Tetragonal Pt12CuNi2 from first principles

Pt12CuNi2 was built from Pt4Ni (I4/m) by replacing 33.3% of the Ni by Co in an ordered pattern, then replacing Co by Cu.

Method
PBEsol: plane-wave DFT (VASP), gave the structure
SevenNet-0: machine-learned potential, relaxed for itself

Computing times, on virtual CPUs of a shared Intel Xeon server
Method | k-points | One run
PBEsol (VASP) | 6×6×6 | not given
SevenNet-0 | n/a | under 1 s on 1 CPU
PBEsol+DMFT (w2dynamics) | 6×6×6 | 18 min on 8 CPUs
One run is the wall time to compute the 15-atom cell from scratch, at fixed geometry with those k-points, plus any analysis of its bands, orbitals and charges, which differs between methods. DMFT's k-points and times are for primitive cells, which can have fewer atoms, and one run covers its bands and all the iterations of its loop.

The density of states is a broadened average over interpolated bands, and can be 20% or more from the value at the Fermi level itself. The spins were started parallel, and another order may lie lower.

Structure
data_Pt12CuNi2
_symmetry_space_group_name_H-M 'I4/m'
_symmetry_Int_Tables_number 87
_cell_length_a 6.076
_cell_length_b 6.076
_cell_length_c 11.572
_cell_angle_alpha 90
_cell_angle_beta 90
_cell_angle_gamma 90
loop_
_atom_site_label
_atom_site_fract_x
_atom_site_fract_y
_atom_site_fract_z
Cu1 0 0 0
Ni1 0 0 0.3326
Pt1 0.3978 0.2017 0
Pt2 0.1059 0.2983 0.1666

Properties
Formation energy (eV/atom): PBEsol gives −0.044, SevenNet-0 gives −0.035
Spin moment per atom (μB): PBEsol gives 0.11
Volume per atom (Å³): PBEsol gives 14.24, SevenNet-0 gives 14.91
Bulk modulus (GPa): SevenNet-0 gives 215
Density of states within 0.4 eV of E_F (states/eV per atom): PBEsol gives 1.43

It has no band gap in PBEsol, and the states at the Fermi level are mainly Pt d and Ni d. The force field EAM disagrees on the bulk modulus, giving 274 GPa. Dynamical mean-field theory (PBEsol+DMFT in w2dynamics; U = 8.5 eV and J = 0.93 eV on Ni d) describes the paramagnet at 600 K. Such results depend on U and J. The paramagnet is a Fermi liquid. It has a mass enhancement of 1.2 and no large unscreened d moment.

Stability
At 0 K, SevenNet-0 finds no imaginary vibration in a supercell of 60 atoms.